Crystal record: Zr2NbVO8F2 (Cm)

Zr2NbVO8F2 was built from ZrVO4F (C2/m) by replacing 50% of the V by Nb in an ordered pattern.

VASP relaxed the cell in HSE06, with PBE PAW potentials (O, F, V_sv, Zr_sv, Nb_sv), a 520 eV cutoff, Gaussian smearing of 0.02 eV, 25% exact exchange screened at 0.2 1/Å, and energies, forces and stresses corrected to twice the k-points along each axis by r2SCAN's change. That geometry also served for local-orbital LDA+U (SIESTA; U = 3.5 eV on V 3d). A copy was also relaxed with r2SCAN (VASP).

Computing times, on virtual CPUs of a shared Intel Xeon server
Method | k-points | One run
HSE06 (VASP) | 3×3×3 | not given
r2SCAN (VASP) | 5×5×4 | not given
LDA+U (SIESTA) | 5×5×4 | 4 min on 4 CPUs
MS2 (GPAW) | 5×5×4 | not given
mTASK (VASP) | 5×5×4 | not given
One run is the wall time to compute the 14-atom cell from scratch, at fixed geometry with those k-points, plus any analysis of its bands, orbitals and charges, which differs between methods. Semilocal runs correct the energies, forces and stresses of HSE06 (VASP) for a coarse k-mesh, and a single run's time leaves them out.

A machine-learned potential finds that this structure, once disturbed, distorts and gains at least 23 meV per atom. The HSE06 k-mesh is coarse, which can put its gap about 0.05 eV off.

The crystal is monoclinic (Cm). Its primitive cell in POSCAR format:
Zr2NbVO8F2
1.0
4.5845 -3.4124 -0.0349
4.5845 3.4124 -0.0349
-2.1593 0 6.3202
O F Nb V Zr
8 2 1 1 2
Direct
0.2509 0.2509 0.4253
0.7423 0.7423 0.5484
0.4591 0.4591 0.2217
0.5537 0.5537 0.7729
0.8987 0.5173 0.1562
0.0903 0.4861 0.8523
0.4861 0.0903 0.8523
0.5173 0.8987 0.1562
0.0155 0.0155 0.8386
0.9818 0.9818 0.1691
0.3477 0.3477 0.7072
0.6531 0.6531 0.2879
0.2167 0.2167 0.1084
0.787 0.787 0.9036

Method | Band gap (eV) | Formation energy (eV/atom) | Volume per atom (Å³) | Harmonic-mean electron mass (m_e)
HSE06 | 4.62 | −3.149 | 14.09 | n/a
r2SCAN | 3.36 | −3.270 | 14.17 | n/a
LDA+U | 3.13 | n/a | n/a | 1.716

In HSE06 the gap is indirect. The machine-learned potential MACE-MPA-0 has no result, as it relaxes the crystal to another structure.